Magnetic moments of EuRu2Ge (P63/mmc)

The starting structure is that of ErRh2Ge (P63/mmc), with Er replaced by Eu, and Rh replaced by Ru.

VASP relaxed the atoms and the lattice in PBE+U, with PBE PAW potentials (Ge_d, Ru_pv, Eu), a 520 eV cutoff, Gaussian smearing of 0.1 eV, U = 6 eV on Eu f and 6×6×2 k-points along the computed cell's own vectors. The spins are collinear and spin–orbit coupling is left out, so no moment has an orbital part. An atom's moment is the part within a sphere round it, so the atoms' moments needn't add up to the cell's. In a test, a search of spin orders like the one below ended with antiparallel spins for three in four known antiferromagnets, and with parallel ones for seven in eight ferromagnets.

Computing times, on virtual CPUs of a shared server
Method | k-points | Work | Runs | Total CPU time
PBE+U (VASP) | 6×6×2 | 1 cell of 24 atoms, relaxed | 4 | 110 h
A total includes any relaxation, mostly from another method's geometry, and further runs for band edges, spin states, other properties or references, whose cells and meshes can differ.

A machine-learned potential finds that the relaxed structure, once disturbed, distorts and gains about 6 meV per atom or more. The PBE+U formation energy is against the pure elements, each relaxed by the same method, and has no fitted corrections. In a test on known compounds, such values lay typically 0.05 eV per atom from measured enthalpies, and over 0.18 in one case of ten. It doesn't show whether the crystal is stable against other compounds.

The crystal is hexagonal (P63/mmc). Its 24-atom cell in fractional coordinates:
a, b, c = 5.595, 5.595, 16.263 Å; α, β, γ = 90°, 90°, 120°
Ge 0 0 0.75
Ge 0 0 0.25
Ge 0.6667 0.3333 0.75
Ge 0.3333 0.6667 0.25
Ge 0 0 0.5
Ge 0 0 0
Ru 0.3345 0.1672 0.6301
Ru 0.6655 0.8328 0.3699
Ru 0.8328 0.1672 0.6301
Ru 0.6655 0.8328 0.1301
Ru 0.1672 0.8328 0.3699
Ru 0.3345 0.1672 0.8699
Ru 0.8328 0.6655 0.6301
Ru 0.1672 0.8328 0.1301
Ru 0.1672 0.3345 0.3699
Ru 0.8328 0.1672 0.8699
Ru 0.1672 0.3345 0.1301
Ru 0.8328 0.6655 0.8699
Eu 0.6667 0.3333 0.0396
Eu 0.3333 0.6667 0.9604
Eu 0.3333 0.6667 0.5396
Eu 0.6667 0.3333 0.4604
Eu 0.6667 0.3333 0.25
Eu 0.3333 0.6667 0.75

Spin moments in μB, in the same order of atoms:
PBE+U: 0.04 0.04 0.02 0.02 0.00 0.00 −0.61 −0.61 −0.61 −0.61 −0.61 −0.61 −0.61 −0.61 −0.61 −0.61 −0.61 −0.61 6.68 6.68 6.68 6.68 6.69 6.69

Property | Method and value
Net spin moment of the 24-atom cell | PBE+U gives 35.39 μB
Formation energy | PBE+U gives −0.126 eV/atom
Volume | PBE+U gives 18.37 Å³ per atom

In PBE+U the state given has antiparallel spins that don't cancel, and no gap or one of under 0.1 eV. Its spins started with sizes of 7 μB on Eu. The crystal was first relaxed from a start with parallel spins, and one other pattern of signs was then tried at that geometry. The first state is the one given. The other had antiparallel spins that cancel, and lay 47 meV per atom of Eu above it. An order that wasn't tried may lie lower. The relaxation kept the symmetry of the atoms and their starting spins. Any distortions of under 0.02 Å were then averaged out.